Computed properties of Ag8BC3 (Pm-3m)

This crystal was built from Pd2B (Pnnm) by replacing Pd by Ag, then replacing 75% of the B by C in an ordered pattern.

Method
We optimised the atoms and lattice with plane-wave r2SCAN in our DFT code, keeping the symmetry. We then ran the hybrid HSE06 (our DFT code) on the result. For comparison we relaxed it with PBEsol (our DFT code) and the machine-learned potential PET-OMAD-S.

Computing times, on virtual CPUs of a shared AMD EPYC server
Method | k-points | One run
r2SCAN (our DFT code) | 6×6×6 | 45 s on 1 CPU
r2SCAN (VASP) | 6×6×6 | not given
PBEsol (our DFT code) | 6×6×6 | 21 s on 1 CPU
r2SCAN+rVV10 (VASP) | 6×6×6 | not given
mBEEF (VASP) | 6×6×6 | not given
HSE06 (our DFT code) | 6×6×6 | 41 s on 8 CPUs
HISS (our DFT code) | 6×6×6 | 38 s on 8 CPUs
PET-OMAD-S | n/a | under 1 s on 1 CPU
One run is the wall time to compute the 12-atom cell from scratch, at fixed geometry with those k-points, plus any analysis of its bands, orbitals and charges, which differs between methods.

A machine-learned potential finds that this structure, once disturbed, distorts and gains at least 96 meV per atom. The formation energy's elemental references include diamond-cubic C. HSE06 tends to make a metal's bands too wide and its moments too large, so a GGA is often nearer to measurement. The density of states is a broadened average over interpolated bands, and can be 20% or more from the value at the Fermi level itself.

Structure
data_Ag8BC3
_symmetry_space_group_name_H-M 'Pm-3m'
_symmetry_Int_Tables_number 221
_cell_length_a 5.596
_cell_length_b 5.596
_cell_length_c 5.596
_cell_angle_alpha 90
_cell_angle_beta 90
_cell_angle_gamma 90
loop_
_atom_site_label
_atom_site_fract_x
_atom_site_fract_y
_atom_site_fract_z
C1 0 0 0.5
B1 0.5 0.5 0.5
Ag1 0.2517 0.2517 0.2517

Properties
Property | r2SCAN | HSE06 | PBEsol | PET-OMAD-S
Formation energy (eV/atom) | 1.316 | n/a | 1.294 | 1.275
Volume per atom (Å³) | 14.60 | n/a | 14.11 | 14.00
Bulk modulus (GPa) | n/a | n/a | n/a | 136
Density of states within 0.4 eV of E_F (states/eV per atom) | 0.49 | 0.41 | 0.50 | n/a

It has no band gap in r2SCAN, and the states at the Fermi level are mainly C p and Ag d. It has none in HSE06 or HISS either.

Stability
At 0 K, PBEsol finds it unstable, with imaginary vibration at the zone centre (down to 56i cm⁻¹). In r2SCAN it is unstable against its elements.